Relaxed structures: PtCu4

In PtCu4, every Cu atom was replaced by Fe, Ag or Au. Each began in the structure of PtCu4, and the atoms and the lattice relaxed within its symmetry.

PtAu4 (Immm), relaxed in PBEsol:
{"group": "Immm", "cell": {"a": 2.893, "b": 4.0, "c": 14.317}, "sites": [["Au", "4i", 0, 0, 0.0982], ["Au", "4i", 0, 0, 0.3011], ["Pt", "2c", 0, 0, 0.5]]}
